Computed properties of LaMn2SiGeC (P4mm)

LaMn2SiGeC was built from LaCr2Si2C (P4/mmm) by replacing 50% of the Si by Ge in an ordered pattern, then replacing Cr by Mn.

How was it computed?
We optimised the atoms and lattice with plane-wave r2SCAN in our DFT code, keeping the symmetry. For comparison we relaxed it with the hybrid HISS (our DFT code).

Computing times, on virtual CPUs of a shared AMD EPYC server
Method | k-points | One run
r2SCAN (our DFT code) | 9×9×7 | 90 s on 1 CPU
r2SCAN (our DFT code, second run) | 9×9×7 | 52 s on 1 CPU
r2SCAN+SOC (VASP) | 9×9×7 | not given
HISS (our DFT code) | 7×7×6 | 1.8 min on 6 CPUs
PBEsol+DMFT (w2dynamics) | 12×12×8 | not given
One run is the wall time to compute the 6-atom cell from scratch, at fixed geometry with those k-points, plus any analysis of its bands, orbitals and charges, which differs between methods. DMFT's k-points and times are for primitive cells, which can have fewer atoms, and one run covers its bands and all the iterations of its loop.

A machine-learned potential finds that this structure, once disturbed, distorts and gains at least 9 meV per atom. r2SCAN tends to overstate a metal's moments. The formation energy's elemental references include diamond-cubic C and antiferromagnetic fcc Mn. HISS tends to make a metal's bands too wide and its moments too large, so a GGA is often nearer to measurement. HISS is a doubly range-separated hybrid on PBE, with exact exchange only at middle range. Bulk LaMn2SiGeC was computed with parallel spins. At its relaxed geometry under PBEsol, the lower of two antiparallel starts ends within 15 meV per magnetic atom, so the true order is left open. That test may not hold for r2SCAN, which finds much larger moments.

Where are the atoms?
{"space_group": "P4mm (No. 99)", "abc_angstrom": [4.103, 4.103, 5.611], "angles": [90, 90, 90], "sites": [["C", "1a", 0, 0, 0.5006], ["Ge", "1b", 0.5, 0.5, 0.217], ["Si", "1b", 0.5, 0.5, 0.7722], ["Mn", "2c", 0, 0.5, 0.5055], ["La", "1a", 0, 0, 0.9992]]}

What is known of its stability?
At 0 K, PBEsol in our DFT code finds no imaginary vibration at the zone centre, though the machine-learned potential PET-OMat-S finds it unstable, with imaginary vibration in a supercell of 48 atoms (down to 166i cm⁻¹).

What does the calculation predict?
Property | r2SCAN | HISS
Formation energy (eV/atom) | −0.439 | n/a
Spin moment per atom (μB) | 0.99 | 1.13
Volume per atom (Å³) | 15.75 | 16.60
Bulk modulus (GPa) | 95 | n/a

It has no band gap in r2SCAN. It has none in HISS either. PBEsol in our DFT code disagrees on the bulk modulus, giving 170 GPa. The machine-learned potential PET-OMat-S disagrees on the bulk modulus, giving 143 GPa. Local-orbital PBEsol in the program CP2K has no result, as it didn't converge within the allowed steps. Dynamical mean-field theory (PBEsol+DMFT in w2dynamics; U = 6 eV and J = 0.76 eV on Mn d; no 4f states) describes the paramagnet at 600 K. Such results depend on U and J. The paramagnet is a metal whose quasiparticles are damped, so its mass enhancement is rough. It has a mass enhancement of 3.6 and unscreened d moments of up to 1.8 μB.